Relaxed structures from a DFT study of H on S's site in WS2 (P63/mmc)

They can include metastable forms and reference structures, such as a clean host or a free molecule. Learned potentials proposed many of the starting structures, and made any amorphous part.

A periodic cell (HS75W38, atomic moments summing to 0.9 μB), relaxed in r2SCAN+rVV10:
114
Lattice="-11.0967 -8.2372 0 -12.6819 5.4914 0 -6.341 0 -12.4942" pbc="T T T"
S -15.852 -7.323 -10.944
S -23.779 -4.576 -10.939
S -20.609 -4.577 -10.94
S -17.438 -4.575 -10.944
S -14.267 -4.576 -10.942
S -25.364 -1.831 -10.939
S -22.194 -1.831 -10.938
S -19.024 -1.83 -10.94
S -15.853 -1.83 -10.941
S -12.682 -1.831 -10.941
S -9.512 -1.831 -10.94
S -23.779 0.915 -10.94
S -20.609 0.915 -10.939
S -17.439 0.915 -10.939
S -14.268 0.915 -10.939
S -11.097 0.914 -10.939
S -7.928 0.914 -10.943
S -19.024 3.661 -10.941
S -15.853 3.661 -10.94
W -17.438 -6.407 -9.385
W -14.269 -6.406 -9.379
W -25.364 -3.66 -9.377
W -22.193 -3.66 -9.376
W -19.022 -3.662 -9.379
W -15.853 -3.662 -9.38
W -12.682 -3.661 -9.378
W -23.779 -0.914 -9.376
W -20.608 -0.915 -9.376
W -17.438 -0.915 -9.377
W -14.267 -0.916 -9.378
W -11.096 -0.916 -9.377
W -7.926 -0.914 -9.378
W -22.194 1.832 -9.377
W -19.024 1.833 -9.377
W -15.853 1.832 -9.377
W -12.681 1.831 -9.377
W -9.51 1.83 -9.377
W -17.439 4.578 -9.379
S -15.857 -7.319 -7.819
S -20.607 -4.577 -7.815
S -17.438 -4.581 -7.819
S -14.269 -4.577 -7.817
S -11.098 -4.576 -7.814
S -25.367 -1.829 -7.815
S -22.194 -1.831 -7.814
S -19.023 -1.833 -7.816
S -15.854 -1.833 -7.817
S -12.682 -1.832 -7.816
S -9.511 -1.829 -7.814
S -20.609 0.915 -7.814
S -17.439 0.916 -7.815
S -14.268 0.914 -7.816
S -11.096 0.915 -7.815
S -7.923 0.918 -7.816
S -19.024 3.663 -7.814
S -15.855 3.663 -7.815
S -12.682 3.661 -7.815
S -14.311 -6.398 -4.706
S -11.102 -6.409 -4.713
S -22.176 -3.675 -4.706
S -18.992 -3.734 -4.696
S -15.872 -3.73 -4.703
S -12.698 -3.673 -4.705
S -9.509 -3.651 -4.712
S -20.602 -0.924 -4.718
S -17.441 -0.924 -4.724
S -14.275 -0.927 -4.719
S -11.095 -0.917 -4.713
S -7.909 -0.845 -4.684
S -4.783 -0.833 -4.684
S -15.86 1.846 -4.72
S -12.675 1.827 -4.715
S -9.465 1.826 -4.698
S -19.026 1.86 -4.709
S -14.27 4.58 -4.715
H -6.347 1.802 -4.066
W -12.693 -7.32 -3.151
W -11.096 -4.578 -3.153
W -7.925 -4.578 -3.158
W -19.015 -1.856 -3.164
W -15.864 -1.856 -3.165
W -22.19 -1.836 -3.157
W -12.689 -1.834 -3.155
W -17.44 0.916 -3.164
W -14.276 0.913 -3.163
W -15.864 3.679 -3.154
W -12.684 3.657 -3.154
W -17.421 -4.663 -3.123
W -20.597 -4.601 -3.134
W -14.279 -4.597 -3.131
W -9.506 -1.818 -3.147
W -6.345 -1.8 -3.138
W -11.09 0.914 -3.149
W -7.941 0.948 -3.067
W -4.754 0.981 -3.085
S -11.093 -6.411 -1.596
S -22.192 -3.663 -1.59
S -18.996 -3.676 -1.585
S -15.88 -3.672 -1.579
S -12.682 -3.662 -1.587
S -9.508 -3.661 -1.595
S -6.339 -3.655 -1.599
S -20.596 -0.923 -1.602
S -17.44 -0.919 -1.607
S -14.283 -0.921 -1.604
S -11.104 -0.921 -1.592
S -7.935 -0.921 -1.556
S -4.751 -0.903 -1.569
S -15.858 1.836 -1.604
S -12.692 1.824 -1.597
S -14.269 4.572 -1.594
S -14.253 -6.417 -1.546
S -9.538 1.824 -1.543
S -6.345 1.819 -1.497

A periodic cell (HS75W38, charge -1), relaxed in r2SCAN+rVV10:
114
Lattice="-11.0967 -8.2372 0 -12.6819 5.4914 0 -6.341 0 -12.4942" pbc="T T T"
S -15.852 -7.323 -10.946
S -23.778 -4.576 -10.94
S -20.608 -4.576 -10.939
S -17.438 -4.575 -10.944
S -14.267 -4.576 -10.945
S -25.363 -1.832 -10.944
S -22.193 -1.831 -10.941
S -19.023 -1.83 -10.94
S -15.854 -1.83 -10.941
S -12.682 -1.829 -10.942
S -9.512 -1.829 -10.943
S -23.779 0.915 -10.944
S -20.608 0.916 -10.942
S -17.439 0.915 -10.94
S -14.268 0.915 -10.939
S -11.096 0.916 -10.941
S -7.928 0.915 -10.943
S -19.024 3.661 -10.942
S -15.853 3.661 -10.941
W -17.437 -6.407 -9.386
W -14.267 -6.406 -9.384
W -25.364 -3.661 -9.38
W -22.192 -3.661 -9.378
W -19.022 -3.662 -9.379
W -15.852 -3.662 -9.382
W -12.682 -3.661 -9.383
W -23.779 -0.915 -9.381
W -20.608 -0.915 -9.379
W -17.438 -0.915 -9.379
W -14.267 -0.916 -9.38
W -11.097 -0.915 -9.38
W -7.926 -0.914 -9.38
W -22.194 1.832 -9.382
W -19.023 1.832 -9.379
W -15.853 1.831 -9.379
W -12.681 1.831 -9.379
W -9.51 1.83 -9.378
W -17.438 4.577 -9.381
S -15.855 -7.319 -7.821
S -20.606 -4.577 -7.816
S -17.436 -4.581 -7.819
S -14.267 -4.577 -7.822
S -11.098 -4.576 -7.821
S -25.365 -1.829 -7.82
S -22.194 -1.83 -7.818
S -19.023 -1.832 -7.817
S -15.852 -1.832 -7.819
S -12.682 -1.831 -7.819
S -9.511 -1.83 -7.819
S -20.609 0.917 -7.819
S -17.438 0.916 -7.818
S -14.267 0.915 -7.818
S -11.096 0.915 -7.817
S -7.921 0.917 -7.818
S -19.023 3.663 -7.818
S -15.854 3.663 -7.819
S -12.682 3.661 -7.818
S -14.317 -6.352 -4.717
S -11.101 -6.405 -4.716
S -22.168 -3.674 -4.709
S -18.931 -3.75 -4.662
S -15.832 -3.719 -4.716
S -12.677 -3.656 -4.699
S -9.502 -3.657 -4.706
S -20.593 -0.933 -4.717
S -17.438 -0.927 -4.715
S -14.267 -0.918 -4.714
S -11.089 -0.913 -4.699
S -7.922 -0.871 -4.685
S -4.795 -0.8 -4.67
S -12.674 1.833 -4.714
S -9.46 1.806 -4.682
S -19.022 1.854 -4.706
S -15.865 1.851 -4.724
S -14.28 4.586 -4.719
H -6.682 1.57 -4.12
W -12.699 -7.31 -3.162
W -7.917 -4.584 -3.155
W -19.011 -1.852 -3.15
W -22.187 -1.835 -3.16
W -15.849 -1.844 -3.157
W -17.436 0.921 -3.161
W -14.276 0.925 -3.163
W -15.867 3.682 -3.156
W -12.682 3.668 -3.161
W -20.592 -4.609 -3.137
W -17.309 -4.647 -3.091
W -14.255 -4.563 -3.119
W -11.09 -4.576 -3.149
W -12.68 -1.825 -3.144
W -9.505 -1.83 -3.134
W -6.364 -1.805 -3.134
W -11.093 0.919 -3.14
W -4.782 1.066 -3.112
W -7.947 0.888 -3.048
S -14.262 -6.415 -1.566
S -11.098 -6.416 -1.601
S -22.188 -3.663 -1.599
S -18.99 -3.685 -1.587
S -9.501 -3.674 -1.588
S -6.333 -3.658 -1.594
S -15.847 -3.637 -1.551
S -12.659 -3.649 -1.573
S -20.598 -0.929 -1.597
S -17.438 -0.918 -1.605
S -14.275 -0.903 -1.598
S -11.1 -0.912 -1.581
S -4.76 -0.867 -1.594
S -15.86 1.847 -1.601
S -12.694 1.839 -1.599
S -14.276 4.583 -1.607
S -7.933 -0.955 -1.537
S -9.545 1.843 -1.544
S -6.355 1.826 -1.499

A periodic cell (HS75W38, atomic moments summing to 0.9 μB), relaxed in r2SCAN+rVV10:
114
Lattice="-11.0967 -8.2372 0 -12.6819 5.4914 0 -6.341 0 -12.4942" pbc="T T T"
S -15.852 -7.324 -10.942
S -23.78 -4.577 -10.936
S -20.61 -4.576 -10.939
S -17.439 -4.575 -10.943
S -14.268 -4.577 -10.94
S -25.365 -1.831 -10.938
S -22.195 -1.831 -10.939
S -19.024 -1.831 -10.94
S -15.853 -1.831 -10.939
S -12.683 -1.831 -10.938
S -9.512 -1.831 -10.938
S -23.779 0.914 -10.939
S -20.609 0.915 -10.939
S -17.439 0.914 -10.938
S -14.268 0.914 -10.936
S -11.097 0.914 -10.936
S -7.928 0.913 -10.941
S -19.024 3.66 -10.939
S -15.854 3.661 -10.937
W -17.438 -6.407 -9.384
W -14.268 -6.407 -9.377
W -25.364 -3.661 -9.375
W -22.193 -3.661 -9.376
W -19.023 -3.662 -9.379
W -15.853 -3.662 -9.378
W -12.682 -3.662 -9.377
W -23.779 -0.915 -9.377
W -20.608 -0.915 -9.377
W -17.438 -0.916 -9.377
W -14.267 -0.916 -9.376
W -11.096 -0.916 -9.376
W -7.926 -0.915 -9.377
W -22.193 1.83 -9.377
W -19.023 1.831 -9.376
W -15.853 1.831 -9.375
W -12.682 1.83 -9.375
W -9.51 1.831 -9.377
W -17.439 4.578 -9.376
S -15.857 -7.319 -7.816
S -20.608 -4.577 -7.816
S -17.439 -4.581 -7.818
S -14.269 -4.577 -7.816
S -11.097 -4.576 -7.815
S -25.366 -1.83 -7.815
S -22.194 -1.831 -7.815
S -19.024 -1.832 -7.816
S -15.854 -1.833 -7.816
S -12.682 -1.832 -7.815
S -9.511 -1.831 -7.815
S -20.609 0.915 -7.815
S -17.439 0.915 -7.815
S -14.268 0.915 -7.814
S -11.096 0.915 -7.815
S -7.923 0.917 -7.817
S -19.024 3.662 -7.814
S -15.854 3.662 -7.814
S -12.682 3.661 -7.814
S -14.306 -6.404 -4.694
S -11.095 -6.399 -4.712
S -22.174 -3.661 -4.707
S -19.002 -3.708 -4.708
S -15.879 -3.724 -4.698
S -12.691 -3.666 -4.707
S -9.5 -3.642 -4.718
S -20.598 -0.913 -4.719
S -17.434 -0.915 -4.724
S -14.268 -0.923 -4.722
S -11.086 -0.909 -4.72
S -7.893 -0.832 -4.691
S -4.764 -0.835 -4.683
S -15.85 1.848 -4.719
S -12.67 1.834 -4.717
S -19.015 1.866 -4.71
S -9.47 1.851 -4.712
S -14.262 4.585 -4.71
H -6.547 1.897 -4.137
W -11.086 -4.567 -3.155
W -7.917 -4.565 -3.16
W -22.185 -1.825 -3.155
W -19.012 -1.841 -3.165
W -15.857 -1.847 -3.166
W -12.678 -1.826 -3.16
W -9.494 -1.804 -3.156
W -17.43 0.923 -3.161
W -14.266 0.915 -3.163
W -11.079 0.923 -3.16
W -12.675 3.662 -3.154
W -12.679 -7.314 -3.145
W -20.594 -4.583 -3.137
W -17.456 -4.65 -3.131
W -14.274 -4.591 -3.136
W -6.33 -1.791 -3.141
W -4.722 0.948 -3.058
W -7.917 0.99 -3.106
W -15.852 3.678 -3.147
S -11.082 -6.397 -1.592
S -22.188 -3.653 -1.588
S -18.992 -3.663 -1.583
S -15.876 -3.67 -1.59
S -12.676 -3.652 -1.593
S -9.498 -3.643 -1.6
S -6.332 -3.644 -1.6
S -20.592 -0.91 -1.601
S -17.432 -0.916 -1.606
S -14.271 -0.919 -1.604
S -11.089 -0.91 -1.598
S -7.923 -0.887 -1.578
S -4.738 -0.919 -1.554
S -15.844 1.834 -1.599
S -12.677 1.828 -1.6
S -9.512 1.829 -1.562
S -14.256 4.578 -1.59
S -14.23 -6.402 -1.541
S -6.326 1.827 -1.518

A periodic cell (HS75W38, atomic moments summing to 0.8 μB), relaxed in r2SCAN+rVV10:
114
Lattice="-11.0967 -8.2372 0 -12.6819 5.4914 0 -6.341 0 -12.4942" pbc="T T T"
S -15.852 -7.322 -10.941
S -23.779 -4.575 -10.935
S -20.609 -4.576 -10.936
S -17.439 -4.574 -10.94
S -14.268 -4.575 -10.937
S -25.365 -1.829 -10.936
S -22.195 -1.829 -10.935
S -19.024 -1.83 -10.937
S -15.853 -1.83 -10.936
S -12.683 -1.83 -10.936
S -9.513 -1.83 -10.937
S -23.78 0.916 -10.936
S -20.61 0.916 -10.937
S -17.439 0.915 -10.937
S -14.268 0.916 -10.935
S -11.097 0.916 -10.935
S -7.929 0.915 -10.94
S -19.024 3.661 -10.939
S -15.853 3.661 -10.937
W -17.438 -6.406 -9.383
W -14.269 -6.405 -9.376
W -25.364 -3.659 -9.375
W -22.192 -3.66 -9.374
W -19.022 -3.66 -9.375
W -15.853 -3.661 -9.375
W -12.683 -3.66 -9.374
W -23.779 -0.914 -9.373
W -20.608 -0.914 -9.374
W -17.438 -0.914 -9.375
W -14.268 -0.914 -9.374
W -11.096 -0.914 -9.374
W -7.926 -0.914 -9.377
W -22.193 1.832 -9.375
W -19.023 1.832 -9.376
W -15.853 1.832 -9.375
W -12.681 1.832 -9.373
W -9.51 1.831 -9.374
W -17.439 4.578 -9.377
S -15.858 -7.319 -7.816
S -20.607 -4.576 -7.812
S -17.438 -4.581 -7.815
S -14.269 -4.576 -7.814
S -11.098 -4.575 -7.813
S -25.367 -1.829 -7.813
S -22.193 -1.829 -7.812
S -19.023 -1.831 -7.813
S -15.854 -1.831 -7.813
S -12.683 -1.83 -7.813
S -9.511 -1.829 -7.814
S -20.608 0.916 -7.814
S -17.439 0.916 -7.814
S -14.268 0.916 -7.813
S -11.096 0.916 -7.812
S -7.922 0.917 -7.815
S -19.024 3.662 -7.815
S -15.854 3.663 -7.814
S -12.682 3.662 -7.813
S -14.345 -6.419 -4.694
S -11.107 -6.424 -4.716
S -22.167 -3.687 -4.708
S -18.968 -3.723 -4.678
S -15.884 -3.714 -4.688
S -12.7 -3.687 -4.703
S -9.509 -3.675 -4.712
S -20.601 -0.939 -4.709
S -17.438 -0.934 -4.705
S -14.269 -0.936 -4.713
S -11.089 -0.931 -4.717
S -7.895 -0.914 -4.711
S -4.79 -0.903 -4.708
S -19.022 1.827 -4.703
S -15.854 1.821 -4.717
S -12.664 1.816 -4.721
S -9.431 1.801 -4.693
S -14.27 4.566 -4.723
H -6.379 1.44 -4.179
W -12.704 -7.336 -3.162
W -11.101 -4.594 -3.155
W -7.927 -4.595 -3.151
W -22.194 -1.848 -3.155
W -12.681 -1.846 -3.153
W -9.5 -1.841 -3.156
W -14.259 0.904 -3.16
W -11.073 0.9 -3.158
W -12.677 3.645 -3.161
W -15.86 3.656 -3.162
W -20.577 -4.604 -3.139
W -14.294 -4.594 -3.134
W -19.019 -1.855 -3.139
W -15.851 -1.848 -3.141
W -6.346 -1.836 -3.133
W -17.435 0.902 -3.15
W -7.86 0.87 -3.113
W -4.833 0.902 -3.127
W -17.411 -4.566 -3.046
S -14.293 -6.441 -1.587
S -11.109 -6.428 -1.598
S -22.186 -3.683 -1.597
S -12.682 -3.678 -1.59
S -9.512 -3.675 -1.595
S -6.338 -3.681 -1.584
S -20.612 -0.931 -1.589
S -17.437 -0.924 -1.585
S -14.26 -0.919 -1.593
S -11.091 -0.927 -1.597
S -7.932 -0.928 -1.563
S -4.746 -0.911 -1.578
S -15.845 1.825 -1.597
S -12.668 1.817 -1.601
S -9.491 1.799 -1.58
S -14.268 4.564 -1.604
S -19.034 -3.659 -1.543
S -15.833 -3.644 -1.534
S -6.341 1.827 -1.526

A periodic cell (HS35W18, charge +1), relaxed in HSE06:
54
Lattice="9.5115 0 0 4.7557 8.2372 0 0 0 12.4942" pbc="T T T"
S 1.589 0.911 1.574
S 4.758 0.912 1.576
S 7.926 0.912 1.574
S 3.174 3.659 1.575
S 6.342 3.658 1.575
S 9.514 3.66 1.573
S 4.758 6.404 1.575
S 7.929 6.405 1.577
S 11.098 6.405 1.577
W 3.168 1.823 3.123
W 6.339 1.823 3.124
W 9.509 1.824 3.118
W 4.753 4.569 3.124
W 7.924 4.568 3.123
W 11.094 4.568 3.123
W 6.338 7.315 3.123
W 9.509 7.315 3.125
W 12.68 7.315 3.124
S 1.584 0.915 4.668
S 4.758 0.914 4.671
S 7.932 0.914 4.67
S 3.172 3.658 4.67
S 6.344 3.658 4.67
S 9.514 3.654 4.669
S 4.758 6.405 4.671
S 7.927 6.403 4.671
S 11.1 6.403 4.671
S 3.123 1.827 7.8
S 6.387 1.831 7.802
S 7.946 4.532 7.794
S 11.073 4.533 7.797
S 4.754 4.572 7.816
S 9.51 7.318 7.767
S 6.313 7.355 7.795
S 12.71 7.354 7.8
H 9.513 1.836 8.345
W 4.757 0.914 9.318
W 6.372 3.65 9.349
W 4.763 6.435 9.349
W 7.932 6.407 9.321
W 11.098 6.405 9.319
W 1.558 0.923 9.373
W 7.967 0.934 9.369
W 3.149 3.648 9.353
W 9.508 3.632 9.373
S 3.161 1.806 10.897
S 6.351 1.802 10.892
S 9.512 1.827 10.943
S 4.761 4.577 10.885
S 7.949 4.585 10.9
S 11.075 4.577 10.899
S 6.365 7.332 10.899
S 9.514 7.32 10.866
S 12.663 7.337 10.892

A periodic cell (HS35W18, net moment 1 μB), relaxed in HSE06:
54
Lattice="9.5115 0 0 4.7557 8.2372 0 0 0 12.4942" pbc="T T T"
S 1.591 0.91 1.575
S 4.759 0.911 1.578
S 7.927 0.911 1.575
S 3.175 3.659 1.577
S 6.342 3.659 1.578
S 9.514 3.66 1.575
S 4.759 6.404 1.578
S 7.93 6.404 1.578
S 11.099 6.405 1.578
W 3.169 1.824 3.124
W 6.339 1.824 3.125
W 9.51 1.823 3.118
W 4.754 4.57 3.127
W 7.925 4.569 3.125
W 11.095 4.569 3.125
W 6.339 7.315 3.126
W 9.51 7.314 3.127
W 12.68 7.315 3.126
S 1.586 0.914 4.67
S 4.758 0.913 4.673
S 7.932 0.914 4.67
S 3.172 3.658 4.673
S 6.345 3.657 4.673
S 9.515 3.655 4.67
S 4.758 6.405 4.674
S 7.929 6.403 4.674
S 11.101 6.404 4.674
S 3.136 1.835 7.803
S 6.373 1.833 7.803
S 7.946 4.524 7.8
S 11.082 4.525 7.799
S 4.759 4.578 7.827
S 9.51 7.314 7.786
S 6.327 7.378 7.816
S 12.693 7.376 7.816
H 9.501 1.819 8.427
W 4.758 0.917 9.336
W 7.934 6.399 9.331
W 11.1 6.398 9.33
W 1.597 0.957 9.397
W 7.92 0.957 9.401
W 3.158 3.647 9.361
W 6.366 3.642 9.359
W 9.523 3.592 9.356
W 4.76 6.442 9.35
S 3.184 1.818 10.921
S 6.322 1.815 10.921
S 4.763 4.588 10.886
S 7.961 4.569 10.892
S 11.07 4.564 10.894
S 6.361 7.319 10.899
S 9.512 7.307 10.872
S 12.663 7.319 10.9
S 9.512 1.817 10.953

A periodic cell (HS35W18, charge -1), relaxed in HSE06:
54
Lattice="9.5115 0 0 4.7557 8.2372 0 0 0 12.4942" pbc="T T T"
S 1.599 0.912 1.577
S 4.767 0.911 1.581
S 7.936 0.912 1.579
S 3.183 3.661 1.58
S 6.352 3.66 1.58
S 9.524 3.661 1.578
S 4.766 6.404 1.581
S 7.938 6.404 1.58
S 11.108 6.405 1.581
W 3.177 1.824 3.128
W 6.349 1.824 3.129
W 9.519 1.824 3.123
W 4.763 4.57 3.131
W 7.934 4.569 3.129
W 11.104 4.57 3.129
W 6.348 7.316 3.129
W 9.518 7.314 3.13
W 12.689 7.317 3.13
S 1.594 0.915 4.676
S 4.766 0.913 4.677
S 7.941 0.916 4.677
S 3.182 3.657 4.677
S 6.354 3.658 4.678
S 9.524 3.655 4.676
S 4.767 6.406 4.679
S 7.937 6.403 4.678
S 11.109 6.404 4.679
S 3.157 1.845 7.8
S 6.357 1.821 7.79
S 7.995 4.496 7.818
S 11.14 4.494 7.782
S 4.795 4.583 7.827
S 9.522 7.295 7.798
S 6.358 7.408 7.837
S 12.699 7.368 7.811
H 9.007 1.811 8.332
W 4.777 0.911 9.346
W 9.62 3.535 9.337
W 4.779 6.444 9.348
W 7.953 6.384 9.347
W 11.124 6.379 9.332
W 1.655 0.996 9.424
W 7.893 0.954 9.402
W 3.209 3.648 9.368
W 6.375 3.62 9.36
S 3.23 1.818 10.941
S 6.322 1.822 10.934
S 9.529 1.792 10.941
S 8 4.53 10.875
S 4.799 4.595 10.892
S 11.1 4.551 10.89
S 6.378 7.309 10.902
S 9.532 7.284 10.873
S 12.683 7.297 10.9

A periodic cell (HS35W18, charge -2, net moment 1 μB), relaxed in HSE06:
54
Lattice="9.5115 0 0 4.7557 8.2372 0 0 0 12.4942" pbc="T T T"
S 1.591 0.922 1.566
S 4.76 0.922 1.57
S 7.928 0.922 1.567
S 3.174 3.67 1.57
S 6.344 3.668 1.571
S 9.515 3.67 1.567
S 4.76 6.412 1.57
S 7.931 6.416 1.57
S 11.099 6.416 1.569
W 3.168 1.835 3.119
W 6.343 1.834 3.12
W 9.513 1.833 3.113
W 4.756 4.578 3.122
W 7.925 4.58 3.12
W 11.096 4.581 3.119
W 6.341 7.327 3.119
W 9.512 7.326 3.122
W 12.681 7.327 3.119
S 1.587 0.925 4.669
S 4.759 0.924 4.67
S 7.934 0.924 4.669
S 3.171 3.669 4.671
S 6.347 3.667 4.671
S 9.516 3.666 4.67
S 4.761 6.415 4.669
S 7.928 6.414 4.67
S 11.102 6.414 4.671
S 6.402 1.82 7.791
S 3.114 1.861 7.782
S 7.989 4.535 7.825
S 11.062 4.534 7.809
S 4.768 4.575 7.812
S 9.501 7.329 7.797
S 12.695 7.318 7.773
S 6.313 7.352 7.791
H 9.409 1.281 8.341
W 4.759 0.94 9.323
W 1.546 0.952 9.342
W 6.374 3.663 9.344
W 4.742 6.416 9.35
W 7.918 6.423 9.346
W 11.111 6.418 9.34
W 7.976 0.869 9.359
W 3.168 3.687 9.35
W 9.544 3.705 9.45
S 3.169 1.836 10.879
S 6.343 1.823 10.881
S 9.507 1.84 10.919
S 4.773 4.573 10.89
S 7.901 4.614 10.915
S 11.13 4.62 10.927
S 6.335 7.346 10.886
S 9.503 7.346 10.865
S 12.679 7.309 10.91

A periodic cell (HS35W18, charge -3), relaxed in HSE06:
54
Lattice="9.5115 0 0 4.7557 8.2372 0 0 0 12.4942" pbc="T T T"
S 11.103 6.429 1.546
S 1.591 0.922 1.553
S 4.765 0.914 1.568
S 7.914 0.92 1.56
S 3.162 3.669 1.57
S 6.349 3.669 1.565
S 9.528 3.663 1.577
S 4.763 6.403 1.576
S 7.919 6.412 1.568
W 3.158 1.827 3.117
W 6.34 1.847 3.12
W 9.512 1.808 3.114
W 4.76 4.559 3.125
W 7.925 4.578 3.121
W 11.102 4.627 3.119
W 9.52 7.313 3.122
W 12.67 7.333 3.118
W 6.339 7.356 3.118
S 1.589 0.929 4.682
S 4.763 0.918 4.671
S 7.918 0.923 4.676
S 3.157 3.664 4.671
S 6.354 3.666 4.678
S 9.53 3.659 4.666
S 4.767 6.409 4.667
S 7.915 6.415 4.672
S 11.107 6.429 4.693
S 6.391 1.818 7.787
S 3.107 1.853 7.793
S 7.982 4.531 7.821
S 11.066 4.535 7.806
S 4.768 4.585 7.821
S 6.321 7.348 7.779
S 9.508 7.324 7.799
S 12.691 7.331 7.77
H 9.45 1.269 8.342
W 1.537 0.924 9.345
W 4.756 0.934 9.327
W 6.371 3.654 9.345
W 7.918 6.421 9.343
W 11.114 6.414 9.342
W 7.966 0.888 9.353
W 3.164 3.686 9.351
W 9.547 3.708 9.445
W 4.756 6.441 9.352
S 3.163 1.833 10.879
S 6.337 1.822 10.886
S 9.505 1.843 10.915
S 4.772 4.584 10.884
S 7.902 4.611 10.91
S 11.131 4.617 10.929
S 6.346 7.34 10.893
S 9.508 7.341 10.869
S 12.675 7.324 10.909

A periodic cell (HS35W18, charge -1, net moment 2 μB), relaxed in HSE06:
54
Lattice="9.5115 0 0 4.7557 8.2372 0 0 0 12.4942" pbc="T T T"
S 1.592 0.909 1.574
S 4.761 0.911 1.577
S 7.929 0.91 1.574
S 3.175 3.658 1.577
S 6.344 3.658 1.578
S 9.516 3.66 1.575
S 4.761 6.401 1.578
S 7.932 6.403 1.578
S 11.101 6.403 1.576
W 3.171 1.823 3.125
W 6.342 1.822 3.126
W 9.512 1.822 3.119
W 4.756 4.567 3.129
W 7.927 4.568 3.127
W 11.097 4.569 3.126
W 6.342 7.314 3.126
W 9.513 7.314 3.128
W 12.682 7.314 3.126
S 1.588 0.913 4.673
S 4.761 0.912 4.676
S 7.934 0.912 4.673
S 3.173 3.656 4.677
S 6.347 3.655 4.676
S 9.517 3.654 4.673
S 4.76 6.404 4.676
S 7.931 6.403 4.676
S 11.103 6.403 4.677
S 3.14 1.808 7.81
S 6.405 1.813 7.803
S 7.963 4.525 7.806
S 11.088 4.52 7.806
S 4.776 4.565 7.82
S 6.34 7.346 7.811
S 9.531 7.306 7.798
S 12.727 7.351 7.802
H 9.362 1.905 8.418
W 4.782 0.911 9.339
W 7.947 6.389 9.344
W 11.129 6.393 9.338
W 1.601 0.901 9.403
W 7.974 0.921 9.386
W 3.183 3.642 9.351
W 6.377 3.642 9.355
W 9.527 3.632 9.391
W 4.779 6.416 9.356
S 3.204 1.813 10.909
S 6.358 1.81 10.906
S 9.537 1.813 10.946
S 4.775 4.564 10.889
S 7.941 4.571 10.907
S 11.119 4.569 10.903
S 6.376 7.294 10.911
S 9.537 7.308 10.875
S 12.691 7.308 10.904

A periodic cell (HS35W18, charge +1), relaxed in DD-RSH-CAM:
54
Lattice="9.5115 0 0 4.7557 8.2372 0 0 0 12.4942" pbc="T T T"
S 1.59 0.912 1.571
S 4.759 0.913 1.574
S 7.927 0.912 1.572
S 3.174 3.659 1.573
S 6.342 3.658 1.573
S 9.514 3.661 1.571
S 4.758 6.404 1.573
S 7.93 6.405 1.574
S 11.098 6.405 1.575
W 3.168 1.824 3.123
W 6.339 1.824 3.124
W 9.509 1.824 3.118
W 4.754 4.569 3.124
W 7.924 4.568 3.123
W 11.094 4.568 3.123
W 6.338 7.315 3.123
W 9.509 7.315 3.125
W 12.68 7.315 3.124
S 1.585 0.915 4.671
S 4.758 0.914 4.673
S 7.932 0.915 4.672
S 3.173 3.658 4.672
S 6.345 3.658 4.673
S 9.514 3.655 4.671
S 4.759 6.405 4.673
S 7.927 6.403 4.673
S 11.1 6.404 4.673
S 3.123 1.826 7.797
S 6.386 1.831 7.799
S 7.945 4.531 7.791
S 11.072 4.532 7.795
S 4.753 4.571 7.814
S 9.51 7.318 7.764
S 6.312 7.355 7.791
S 12.71 7.354 7.797
H 9.513 1.838 8.349
W 4.757 0.914 9.317
W 6.372 3.65 9.349
W 4.763 6.435 9.349
W 7.932 6.407 9.32
W 11.098 6.405 9.318
W 1.557 0.922 9.372
W 7.968 0.934 9.368
W 3.148 3.647 9.353
W 9.507 3.633 9.373
S 3.16 1.805 10.9
S 6.351 1.801 10.894
S 9.512 1.827 10.945
S 4.761 4.577 10.887
S 7.949 4.585 10.903
S 11.074 4.576 10.902
S 6.365 7.332 10.902
S 9.513 7.319 10.868
S 12.662 7.338 10.894

A periodic cell (HS35W18, net moment 1 μB), relaxed in DD-RSH-CAM:
54
Lattice="9.5115 0 0 4.7557 8.2372 0 0 0 12.4942" pbc="T T T"
S 1.591 0.911 1.573
S 4.759 0.912 1.576
S 7.928 0.912 1.573
S 3.175 3.66 1.575
S 6.343 3.66 1.575
S 9.515 3.661 1.573
S 4.759 6.405 1.575
S 7.93 6.405 1.576
S 11.1 6.405 1.576
W 3.169 1.824 3.125
W 6.34 1.824 3.126
W 9.51 1.824 3.12
W 4.754 4.57 3.127
W 7.925 4.569 3.126
W 11.095 4.569 3.125
W 6.339 7.316 3.126
W 9.51 7.315 3.127
W 12.681 7.316 3.126
S 1.586 0.915 4.674
S 4.759 0.914 4.676
S 7.933 0.915 4.675
S 3.173 3.658 4.676
S 6.345 3.658 4.676
S 9.515 3.655 4.674
S 4.759 6.406 4.677
S 7.929 6.404 4.677
S 11.101 6.404 4.676
S 3.135 1.835 7.799
S 6.373 1.835 7.799
S 7.944 4.524 7.797
S 11.081 4.523 7.798
S 4.758 4.577 7.82
S 9.511 7.315 7.783
S 6.325 7.377 7.813
S 12.695 7.375 7.814
H 9.5 1.807 8.397
W 4.759 0.919 9.336
W 7.936 6.401 9.332
W 11.099 6.4 9.331
W 1.599 0.957 9.4
W 7.92 0.958 9.404
W 3.16 3.649 9.359
W 6.364 3.646 9.358
W 9.519 3.593 9.359
W 4.761 6.434 9.35
S 3.184 1.819 10.923
S 6.322 1.817 10.924
S 4.761 4.585 10.893
S 7.959 4.569 10.895
S 11.069 4.563 10.896
S 6.357 7.315 10.903
S 9.512 7.308 10.875
S 12.667 7.315 10.903
S 9.512 1.817 10.96
